Relaxed structures: AlIn3NSb3

Biaxial strain was applied to AlIn3NSb3 in the (0001) plane. Positive strain is tensile. Indices refer to the conventional cell of the ordered crystal (R3m). The atoms and the rest of the lattice relaxed, so that the only stress is the imposed one.

AlIn3NSb3 (R3m), -1.2% biaxial strain in the (0001) plane, relaxed in PBEsol:
{"group": "R3m", "cell": {"a": 8.383, "c": 10.489}, "sites": [["Al", "3a", 0, 0, 0.8212], ["In", "9b", 0.0358, 0.5179, 0.7284], ["N", "3a", 0, 0, 0.0006], ["Sb", "9b", 0.1881, 0.3763, 0.331]]}

AlIn3NSb3 (R3m), +1.2% biaxial strain in the (0001) plane, relaxed in PBEsol:
{"group": "R3m", "cell": {"a": 8.587, "c": 10.303}, "sites": [["Al", "3a", 0, 0, 0.1845], ["In", "9b", 0.1861, 0.3722, 0.606], ["N", "3a", 0, 0, 0.0009], ["Sb", "9b", 0.036, 0.518, 0.9988]]}

AlIn3NSb3 (R3m), +2.4% biaxial strain in the (0001) plane, relaxed in PBEsol:
{"group": "R3m", "cell": {"a": 8.688, "c": 10.206}, "sites": [["Al", "3a", 0, 0, 0.1873], ["In", "9b", 0.1872, 0.3743, 0.6067], ["N", "3a", 0, 0, 0.0017], ["Sb", "9b", 0.0327, 0.5163, 0.9969]]}

AlIn3NSb3 (R3m), +2.4% biaxial strain in the (0001) plane, other dimensions held, relaxed in PBEsol:
{"group": "R3m", "cell": {"a": 8.688, "c": 10.397}, "sites": [["Al", "3a", 0, 0, 0.185], ["In", "9b", 0.1868, 0.3735, 0.6063], ["N", "3a", 0, 0, 0.0022], ["Sb", "9b", 0.035, 0.5175, 0.998]]}
